Computed properties of TaWSi2C4 (P2221)

This crystal was modelled from WSiC2 (I-42d; itself made from SiC by substitution) by making a 2 + 2 superlattice of W and Ta (001) planes (on the ordered crystal's own axes).

Method
Structure relaxed by PBEsol in a DFT program. Relaxed separately: the machine-learned potential PET-OMAD-S.

Computing times, on virtual CPUs of a shared Intel Xeon (Granite Rapids) server
Method | k-points | One run
PBEsol | 7×7×4 | 2.2 min on 1 CPU
PET-OMAD-S | n/a | under 1 s on 1 CPU
One run is the wall time to compute the 16-atom cell from scratch, at fixed geometry with those k-points, plus any analysis of its bands, orbitals and charges, which differs between methods.

The density of states is a broadened average over interpolated bands, and can be 20% or more from the value at the Fermi level itself. The formation energy's elemental references include diamond-cubic C.

Structure
The crystal is orthorhombic (P2221). Its primitive cell in extended XYZ format, in Å:
16
Lattice="4.6437 0 0 0 4.646 0 0 0 8.7702" pbc="T T T"
C 1.161 1.304 3.289
C 3.483 3.623 7.674
C 1.021 3.449 1.051
C 3.343 1.197 5.526
C 3.483 3.342 3.289
C 1.161 1.023 7.674
C 3.623 1.197 1.051
C 1.301 3.449 5.526
Si 0 2.323 2.189
Si 2.322 0 6.585
Si 0 0 8.762
Si 2.322 2.323 4.389
Ta 2.322 0 2.149
Ta 0 0 4.428
W 0 2.323 6.619
W 2.322 2.323 8.729

Properties
Formation energy (eV/atom): PBEsol gives 0.302, PET-OMAD-S gives 0.280
Volume per atom (Å³): PBEsol gives 11.83, PET-OMAD-S gives 11.85
Bulk modulus (GPa): PET-OMAD-S gives 216
Density of states within 0.4 eV of E_F (states/eV per atom): PBEsol gives 0.53

It has no band gap in PBEsol, and the states at the Fermi level are mainly W d and Ta d.

Stability
At 0 K, PET-OMAD-S finds no imaginary vibration in a supercell of 64 atoms. In PBEsol it is unstable against its elements.